CrFePd6 (I4mm)

The starting structure is that of MnPd3 (I4/mmm), with Mn replaced by equal parts of Cr and Fe in one ordered arrangement.

How was it computed?
LDA: plane-wave DFT (Quantum ESPRESSO), gave the structure
SevenNet-0: machine-learned potential, relaxed for itself
TPSS: meta-GGA DFT (VASP), at the LDA geometry
PBEsol: plane-wave DFT (VASP), at the LDA geometry

Computing times, on virtual CPUs of a shared server
Method | k-points | One run
LDA (Quantum ESPRESSO) | 9×9×9 | 13 min on 8 CPUs
PBEsol (VASP) | 9×9×9 | not given
TPSS (VASP) | 9×9×9 | not given
SevenNet-0 | n/a | under 1 s on 1 CPU
One run is the wall time to compute the 8-atom cell from scratch, at fixed geometry with those k-points, plus any analysis of its bands, orbitals and charges, which differs between methods.

The density of states is a broadened average over interpolated bands, and can be 20% or more from the value at the Fermi level itself. The spins were started parallel, and another order may lie lower. The k-mesh alone can make changes of about 3% in the density of states, so its trend here is hardly resolved. A review of the runs doubts the density of states, spin moment per atom and volume per atom from LDA (Quantum ESPRESSO), as the run may have ended in a false, metastable or unconverged electronic or spin state.

Where are the atoms?
{"space_group": "I4mm (No. 107)", "abc_angstrom": [3.772, 3.772, 15.118], "angles": [90, 90, 90], "sites": [["Cr", "2a", 0, 0, 0.874], ["Fe", "2a", 0, 0, 0.1272], ["Pd", "2a", 0, 0, 0.6244], ["Pd", "2a", 0, 0, 0.3749], ["Pd", "4b", 0, 0.5, 0.0011], ["Pd", "4b", 0, 0.5, 0.2487]]}

What does the calculation predict?
Property | Method and value
Formation energy (eV/atom) | SevenNet-0 gives −0.085
Spin moment per atom (μB) | LDA gives 0.33, TPSS gives 0.85, PBEsol gives 0.82
Volume per atom (Å³) | LDA gives 13.44, SevenNet-0 gives 14.81
Bulk modulus (GPa) | SevenNet-0 gives 169
Density of states at E_F (states/eV per atom) | LDA gives 1.76, TPSS gives 0.89, PBEsol gives 1.00

It has no band gap in LDA, and the states at the Fermi level are mainly Pd d and Fe d. In VASP, LDA converged to another spin state.

What is known of its stability?
At 0 K, SevenNet-0 finds no imaginary vibration at the zone centre.